Relaxed structures: NiFe

Films of NiFe with (110) faces were cut to different thicknesses. Each has the bulk's composition, and bare surfaces. Indices refer to the conventional cell of the ordered crystal (P4mm). On the cubic axes of the simpler crystal in which Fe and Ni aren't told apart, (110) is of the type {100}. The in-plane lattice was held at the bulk's, and all atoms relaxed.

NiFe (P4mm), spin-polarized, relaxed in PBE (VASP):
{"group": "P4mm", "cell": {"a": 2.498, "c": 10.868}, "sites": [["Fe", "1a", 0, 0, 0.0018], ["Fe", "1a", 0, 0, 0.6711], ["Fe", "1b", 0.5, 0.5, 0.4942], ["Ni", "1a", 0, 0, 0.3296], ["Ni", "1b", 0.5, 0.5, 0.1662], ["Ni", "1b", 0.5, 0.5, 0.8371]]}

The (110) surface of NiFe (P4mm), 3.5 Å film, spin-polarized, relaxed in PBE (VASP):
12
Lattice="10.8679 0 0 0 3.5334 0 0 0 14.7655" pbc="T T F"
Fe 5.508 0 6.543
Fe 10.846 1.767 6.497
Ni 1.735 0 6.563
Ni 9.085 0 6.57
Fe 3.551 1.767 6.559
Ni 7.312 1.767 6.571
Fe 3.551 0 8.206
Ni 7.312 0 8.195
Ni 1.735 1.767 8.202
Fe 5.508 1.767 8.223
Ni 9.085 1.767 8.195
Fe 10.846 0 8.269

The (110) surface of NiFe (P4mm), 5.3 Å film, spin-polarized, relaxed in PBE (VASP):
18
Lattice="10.8679 0 0 0 3.5334 0 0 0 16.5309" pbc="T T F"
Ni 1.768 0 6.54
Fe 5.517 0 6.519
Fe 3.575 1.767 6.542
Fe 10.824 1.767 6.48
Ni 9.071 0 6.56
Ni 7.282 1.767 6.555
Fe 3.567 0 8.265
Ni 7.29 0 8.265
Fe 10.86 0 8.265
Ni 1.75 1.767 8.265
Fe 5.493 1.767 8.265
Ni 9.08 1.767 8.265
Ni 1.768 0 9.991
Fe 5.517 0 10.012
Ni 9.071 0 9.971
Fe 3.575 1.767 9.989
Ni 7.282 1.767 9.976
Fe 10.824 1.767 10.051

The (110) surface of NiFe (P4mm), 7.1 Å film, spin-polarized, relaxed in PBE (VASP):
24
Lattice="10.8679 0 0 0 3.5334 0 0 0 18.2964" pbc="T T F"
Fe 5.505 0 6.529
Fe 10.829 1.767 6.484
Ni 1.781 0 6.554
Ni 9.048 0 6.572
Fe 3.598 1.767 6.558
Ni 7.286 1.767 6.573
Fe 10.856 0 8.244
Fe 3.569 0 8.271
Ni 7.277 0 8.266
Ni 1.756 1.767 8.258
Fe 5.486 1.767 8.27
Ni 9.084 1.767 8.259
Ni 1.756 0 10.038
Fe 5.486 0 10.026
Ni 9.084 0 10.038
Fe 3.569 1.767 10.025
Ni 7.277 1.767 10.03
Fe 10.856 1.767 10.053
Fe 3.598 0 11.739
Ni 7.286 0 11.724
Ni 1.781 1.767 11.743
Ni 9.048 1.767 11.724
Fe 10.829 0 11.813
Fe 5.505 1.767 11.767
